Orthorhombic Fe2RhPt3Ni2 from first principles

This crystal was derived from Fe2CoPt3Ni2 (Cmmm; itself made from FePt2Ni by substitution) by replacing Co by Rh.

The geometry is from PBEsol (VASP, 500 eV cutoff) under symmetry constraints. Values from the machine-learned potential SevenNet-0 follow a separate relaxation.

Computing times, on virtual CPUs of a shared Intel Xeon server
Method | k-points | One run
PBEsol (VASP) | 7×7×9 | 2.9 min on 4 CPUs
SevenNet-0 | n/a | under 1 s on 1 CPU
One run is the wall time to compute the 8-atom cell from scratch, at fixed geometry with those k-points, plus any analysis of its bands, orbitals and charges, which differs between methods.

The density of states is a broadened average over interpolated bands, and can be 20% or more from the value at the Fermi level itself. Bulk Fe2RhPt3Ni2 was computed with parallel spins. At its relaxed geometry under PBEsol, one antiparallel start ends within 15 meV per magnetic atom, so the true order is left open.

The crystal is orthorhombic (Cmmm). Its primitive cell in fractional coordinates:
a, b, c = 5.25, 5.25, 3.779 Å; α, β, γ = 90°, 90°, 93.15°
Fe 0.7528 0.7528 0
Fe 0.2472 0.2472 0
Rh 0 0 0.5
Ni 0 0.5 0.5
Ni 0.5 0 0.5
Pt 0.5 0.5 0.5
Pt 0.7522 0.2478 0
Pt 0.2478 0.7522 0

At 0 K, SevenNet-0 finds no imaginary vibration in a supercell of 64 atoms.

Property | PBEsol | SevenNet-0
Formation energy (eV/atom) | −0.153 | −0.141
Spin moment per atom (μB) | 1.19 | n/a
Volume per atom (Å³) | 13.00 | 13.28
Bulk modulus (GPa) | n/a | 176
Density of states at E_F (states/eV per atom) | 0.82 | n/a

It has no band gap in PBEsol, and the states at the Fermi level are mainly Fe d, Ni d and Pt d.